Relaxed structures: ScPb2TaO6

In ScPb2TaO6, every Pb atom was replaced by Ca, Ge, Sr or Ba. Each began in the structure of ScPb2TaO6, and the atoms and the lattice relaxed within its symmetry.

ScCa2TaO6 (Pmm2), unstable to distortion according to a learned potential, relaxed in PBEsol (VASP):
{"group": "Pmm2", "cell": {"a": 3.962, "b": 7.984, "c": 4.124}, "sites": [["Ca", "2g", 0, 0.287, 0.8591], ["O", "1a", 0, 0, 0.5329], ["O", "1b", 0, 0.5, 0.4768], ["O", "1c", 0.5, 0, 0.0044], ["O", "1d", 0.5, 0.5, 0.9515], ["O", "2h", 0.5, 0.2405, 0.5241], ["Sc", "1d", 0.5, 0.5, 0.4289], ["Ta", "1c", 0.5, 0, 0.4586]]}

ScGe2TaO6 (Pmm2), unstable to distortion according to a learned potential, relaxed in PBEsol (VASP):
{"group": "Pmm2", "cell": {"a": 3.853, "b": 7.883, "c": 4.313}, "sites": [["Ge", "2g", 0, 0.2934, 0.8215], ["O", "1a", 0, 0, 0.5298], ["O", "1b", 0, 0.5, 0.5486], ["O", "1c", 0.5, 0, 0.0179], ["O", "1d", 0.5, 0.5, 0.9574], ["O", "2h", 0.5, 0.2462, 0.5418], ["Sc", "1d", 0.5, 0.5, 0.4023], ["Ta", "1c", 0.5, 0, 0.4369]]}

ScSr2TaO6 (Pmm2), unstable to distortion according to a learned potential, relaxed in PBEsol (VASP):
{"group": "Pmm2", "cell": {"a": 4.028, "b": 8.138, "c": 4.032}, "sites": [["O", "1a", 0, 0, 0.4684], ["O", "1b", 0, 0.5, 0.4607], ["O", "1c", 0.5, 0, 0.9659], ["O", "1d", 0.5, 0.5, 0.9612], ["O", "2h", 0.5, 0.2386, 0.4701], ["Sc", "1d", 0.5, 0.5, 0.46], ["Sr", "2g", 0, 0.2803, 0.9538], ["Ta", "1c", 0.5, 0, 0.4554]]}

ScCa2TaO6 (Pmm2), held on the lattice of ScPb2TaO6, relaxed in PBEsol (VASP):
{"group": "Pmm2", "cell": {"a": 4.012, "b": 8.116, "c": 4.168}, "sites": [["Ca", "2g", 0, 0.2869, 0.8477], ["O", "1a", 0, 0, 0.5349], ["O", "1b", 0, 0.5, 0.4795], ["O", "1c", 0.5, 0, 0.0131], ["O", "1d", 0.5, 0.5, 0.9534], ["O", "2h", 0.5, 0.2388, 0.5264], ["Sc", "1d", 0.5, 0.5, 0.4288], ["Ta", "1c", 0.5, 0, 0.4615]]}
